Trigonal In5Ga2P3Sb4 from first principles

The starting structure is that of InSb (F-43m), with 3/7 of the Sb replaced by P and 2/7 of the In replaced by Ga in one ordered arrangement.

Method
The DFT code relaxed the cell in r2SCAN, with the DFT code's soft PAW datasets, plane waves to 500 eV, Gaussian smearing of 0.1 eV. A copy was also relaxed with PBEsol.

Computing times, on virtual CPUs of a shared AMD EPYC server
Method | k-points | One run
r2SCAN | 8×8×8 | 2.3 min on 4 CPUs
PBEsol | 8×8×8 | 2.8 min on 2 CPUs
HSE06 | 8×8×8 | 3.5 min on 16 CPUs
Hartree-Fock | 4×4×4 | 2.6 min on 8 CPUs
One run is the wall time to compute the 14-atom cell from scratch, at fixed geometry with those k-points, plus any analysis of its bands, orbitals and charges, which differs between methods. Semilocal runs correct the energies, forces and stresses of Hartree-Fock for a coarse k-mesh, and a single run's time leaves them out.

The formation energy's elemental references include orthorhombic P. For the thermal conductivity, force constants were fitted to randomly displaced supercells, with k-meshes of their own, for the phonons' Boltzmann equation with three-phonon, four-phonon and isotope scattering. The crystal is perfect, ordered and at its 0 K volume, and conduction and scattering by electrons are left out. With r2SCAN or PBEsol, half of about 90 measured crystals came within a fifth and nine in ten within a factor of 2, not counting the softest and most anharmonic, for which no value is given. Where a gap was too narrow for Born charges, long-range dipole forces are left out, which in tests changed a value by up to about 10%. A random alloy can conduct several times less than an ordered one, and tens of times less if its masses differ widely. A learned potential lacks long-range dipole forces, and is typically 10 to 25% from DFT.

Structure
data_In5Ga2P3Sb4
_symmetry_space_group_name_H-M 'R3m'
_symmetry_Int_Tables_number 160
_cell_length_a 4.354
_cell_length_b 4.354
_cell_length_c 75.321
_cell_angle_alpha 90
_cell_angle_beta 90
_cell_angle_gamma 120
loop_
_atom_site_label
_atom_site_fract_x
_atom_site_fract_y
_atom_site_fract_z
P1 0 0 0.7511
P2 0 0 0.4622
P3 0 0 0.3256
Ga1 0 0 0.0007
Ga2 0 0 0.1372
In1 0 0 0.7173
In2 0 0 0.4281
In3 0 0 0.8539
In4 0 0 0.5728
In5 0 0 0.2917
Sb1 0 0 0.0358
Sb2 0 0 0.1724
Sb3 0 0 0.8912
Sb4 0 0 0.61

Stability
At 0 K, r2SCAN finds no imaginary vibration at the zone centre.

Properties
Property | Method and value
Formation energy (eV/atom) | r2SCAN gives −0.184, PBEsol gives −0.046
Volume per atom (Å³) | r2SCAN gives 29.44, PBEsol gives 28.97
Mean lattice thermal conductivity at 300 K (W/(m K)) | r2SCAN gives 5.5, PBEsol gives 3.9
Bulk modulus (GPa) | PBEsol gives 51

It has no band gap in r2SCAN.